Relaxed structures: Ga2In3As5

Films of Ga2In3As5 with (11-20) faces were cut to different thicknesses. Each has the bulk's composition, and bare surfaces. Indices refer to the conventional cell of the ordered crystal (R3m). On the cubic axes of the simpler crystal in which In and Ga aren't told apart, (11-20) is of the type {110}. The in-plane lattice was held at the bulk's, and all atoms relaxed.

The (11-20) surface of Ga2In3As5 (R3m), 4.2 Å film, relaxed in r2SCAN:
20
Lattice="17.3417 0.0027 0 -1.0168 7.1993 0 0 0 15.0966" pbc="T T F"
As 12.054 5.604 6.14
As 8.912 2.577 6.169
As 1.798 4.083 6.171
As 16.304 1.322 6.398
As 5.056 7.02 6.399
Ga 6.805 2.001 7.225
Ga -0.303 3.495 7.231
In 9.767 4.836 7.182
In 13.948 0.588 7.295
In 2.698 6.274 7.277
In 3.207 2.675 7.819
In 13.44 4.188 7.801
In 10.276 1.236 7.915
Ga 6.296 5.601 7.872
Ga -0.812 7.095 7.865
As 5.564 3.421 8.698
As 15.795 4.922 8.698
As 2.307 0.483 8.925
As 8.403 6.177 8.929
As 12.563 2.004 8.957

The (11-20) surface of Ga2In3As5 (R3m), 4.2 Å film, relaxed in PBEsol:
20
Lattice="17.2825 0.0002 0 -1.0144 7.1814 0 0 0 15.0966" pbc="T T F"
As 12.012 5.586 6.136
As 8.879 2.574 6.162
As 1.792 4.072 6.164
As 16.244 1.319 6.376
As 5.032 7.009 6.377
Ga 6.78 1.996 7.241
Ga -0.303 3.484 7.244
In 9.738 4.819 7.199
In 13.905 0.579 7.304
In 2.691 6.256 7.284
In 3.198 2.665 7.813
In 13.398 4.169 7.793
In 10.246 1.228 7.899
Ga 6.273 5.587 7.857
Ga -0.811 7.075 7.852
As 5.539 3.419 8.72
As 15.737 4.91 8.72
As 2.299 0.481 8.932
As 8.372 6.164 8.936
As 12.52 1.996 8.961

The (11-20) surface of Ga2In3As5 (R3m), 6.3 Å film, relaxed in r2SCAN:
30
Lattice="17.3417 0.0027 0 -1.0168 7.1993 0 0 0 17.1901" pbc="T T F"
As 9.005 2.441 6.187
As 1.952 3.89 6.194
As 12.286 5.353 6.166
As 16.486 1.156 6.388
As 5.228 6.875 6.384
In 13.962 0.591 6.822
In 9.784 4.868 6.779
In 2.704 6.31 6.82
Ga 6.758 1.996 6.963
Ga -0.302 3.464 6.97
Ga 17.213 0.209 8.595
As 2.335 0.475 8.595
In 9.901 1.618 8.595
As 12.551 1.952 8.595
In 2.879 3.057 8.595
As 5.542 3.419 8.595
In 13.138 4.539 8.595
As 15.812 4.884 8.595
Ga 5.958 5.939 8.595
As 8.427 6.214 8.595
Ga 6.758 1.996 10.227
Ga -0.302 3.464 10.22
In 13.962 0.591 10.368
In 9.784 4.868 10.411
In 2.704 6.31 10.37
As 16.486 1.156 10.802
As 5.228 6.875 10.806
As 9.005 2.441 11.003
As 1.952 3.89 10.996
As 12.286 5.353 11.024

The (11-20) surface of Ga2In3As5 (R3m), 6.3 Å film, relaxed in PBEsol:
30
Lattice="17.2825 0.0002 0 -1.0144 7.1814 0 0 0 17.1901" pbc="T T F"
As 8.98 2.427 6.186
As 1.952 3.87 6.192
As 12.252 5.329 6.167
As 16.435 1.147 6.383
As 5.219 6.854 6.377
In 13.916 0.58 6.845
In 9.759 4.846 6.802
In 2.702 6.284 6.84
Ga 6.733 1.993 6.982
Ga -0.301 3.457 6.988
Ga 17.137 0.222 8.595
As 2.321 0.475 8.595
In 9.851 1.623 8.595
As 12.499 1.952 8.595
In 2.855 3.057 8.595
As 5.51 3.425 8.595
In 13.084 4.537 8.595
As 15.749 4.884 8.595
Ga 5.921 5.94 8.595
As 8.392 6.202 8.595
Ga 6.732 1.993 10.208
Ga -0.301 3.457 10.202
In 13.917 0.58 10.346
In 2.702 6.284 10.349
In 9.759 4.846 10.388
As 16.435 1.147 10.807
As 5.219 6.854 10.812
As 8.979 2.427 11.004
As 1.952 3.87 10.998
As 12.252 5.329 11.023

The (11-20) surface of Ga2In3As5 (R3m), 8.4 Å film, relaxed in r2SCAN:
40
Lattice="17.3417 0.0027 0 -1.0168 7.1993 0 0 0 19.2835" pbc="T T F"
As 9.003 2.443 6.118
As 1.927 3.915 6.127
As 12.252 5.376 6.083
As 16.52 1.145 6.436
As 5.217 6.872 6.431
In 14.023 0.525 6.947
In 9.805 4.819 6.873
In 2.721 6.258 6.966
Ga 6.821 1.966 7.065
Ga -0.257 3.439 7.077
In 10.02 1.526 8.393
In 2.976 2.974 8.381
In 13.204 4.451 8.382
Ga 6.016 5.857 8.537
Ga 17.283 0.128 8.554
As 5.6 3.363 8.649
As 15.836 4.835 8.649
As 2.382 0.437 8.699
As 12.631 1.897 8.66
As 8.461 6.167 8.659
As 16.344 1.235 10.634
As 8.969 2.567 10.625
As 1.874 4.036 10.585
As 12.123 5.497 10.623
As 5.091 6.962 10.634
Ga 6.524 2.257 10.747
Ga 16.775 3.728 10.729
In 13.712 0.851 10.902
In 9.512 5.126 10.89
In 2.468 6.574 10.902
Ga 6.313 5.565 12.219
Ga -0.766 7.039 12.207
In 3.23 2.658 12.317
In 13.515 4.125 12.337
In 10.313 1.22 12.41
As 16.012 4.745 12.848
As 5.726 3.273 12.852
As 2.435 0.315 13.156
As 12.76 1.776 13.201
As 8.494 6.043 13.165

The (11-20) surface of Ga2In3As5 (R3m), 8.4 Å film, relaxed in PBEsol:
40
Lattice="17.2825 0.0002 0 -1.0144 7.1814 0 0 0 19.2835" pbc="T T F"
As 8.979 2.433 6.116
As 1.924 3.902 6.125
As 12.21 5.358 6.085
As 16.469 1.139 6.433
As 5.203 6.854 6.429
In 9.778 4.796 6.907
In 13.982 0.511 6.978
In 2.718 6.231 6.998
Ga 6.804 1.959 7.088
Ga -0.253 3.43 7.101
In 9.983 1.522 8.389
In 2.963 2.967 8.377
In 13.153 4.44 8.381
Ga 5.984 5.849 8.541
Ga 17.214 0.131 8.557
As 2.371 0.437 8.713
As 12.585 1.893 8.672
As 5.575 3.362 8.659
As 15.774 4.829 8.66
As 8.428 6.152 8.674
As 16.281 1.238 10.623
As 8.935 2.561 10.61
As 1.864 4.028 10.57
As 12.078 5.484 10.611
As 5.068 6.953 10.624
Ga 6.491 2.259 10.743
Ga 16.707 3.722 10.726
In 13.66 0.849 10.902
In 9.476 5.112 10.894
In 2.456 6.558 10.906
Ga 6.296 5.55 12.195
Ga -0.76 7.021 12.182
In 3.225 2.641 12.285
In 13.474 4.102 12.305
In 10.285 1.205 12.377
As 5.71 3.263 12.855
As 15.962 4.73 12.85
As 2.431 0.311 13.159
As 12.717 1.767 13.198
As 8.471 6.023 13.168
